Relaxed structures: Mn3Fe5

The amount of Cu in Mn3Fe5 was varied, by putting it in place of one Fe atom (site 3 of 3) in cells of 32 and 8 atoms. In each cell the atoms and the lattice relaxed.

Mn3Fe5 (R-3m), not the ground state, relaxed in r2SCAN (doubtful):
{"group": "R-3m", "cell": {"a": 2.426, "c": 47.625}, "sites": [["Fe", "3b", 0, 0, 0.5], ["Fe", "6c", 0, 0, 0.1254], ["Fe", "6c", 0, 0, 0.2493], ["Mn", "3a", 0, 0, 0], ["Mn", "6c", 0, 0, 0.3757]]}

Cu substituting for Fe (site 3 of 3) in Mn3Fe5 (R-3m), 20% Cu, spin-polarized, relaxed in PBEsol (doubtful):
8
Lattice="-2.4358 0 0 1.2179 -2.1094 0 1.2179 0.7031 16.1347" pbc="T T T"
Mn 0 0 0
Mn -1.218 -0.703 2.006
Fe 0 -1.406 3.977
Fe 0 0 5.946
Cu 1.218 -0.703 8.067
Fe 0 -1.406 10.188
Fe 0 0 12.158
Mn 1.218 -0.703 14.129

Cu substituting for Fe (site 3 of 3) in Mn3Fe5 (R-3m), 20% Cu, spin-polarized, relaxed in r2SCAN (doubtful):
8
Lattice="-2.6345 0 0 1.3172 -2.2815 0 1.3172 0.7605 16.8723" pbc="T T T"
Mn 0 0 0
Mn -1.317 -0.761 2.132
Fe 0 -1.521 4.242
Fe 0 0 6.351
Cu 1.317 -0.761 8.436
Fe 0 -1.521 10.521
Fe 0 0 12.63
Mn 1.317 -0.761 14.74
